Relaxed structures: Mo2S3Se

Biaxial strain was applied to a sheet of Mo2S3Se in its plane. Positive strain is tensile. Only the atoms relaxed in the strained cells.

A sheet of Mo2S3Se, +2% biaxial strain in its plane, relaxed in PBEsol (VASP):
6
Lattice="3.2346 0 0 0 5.598 0 0 0 16.2859" pbc="T T F"
Se 0 5.137 6.529
S 1.617 2.34 6.696
Mo 1.617 0.49 8.22
Mo 0 3.255 8.22
S 0 5.137 9.725
S 1.617 2.341 9.758
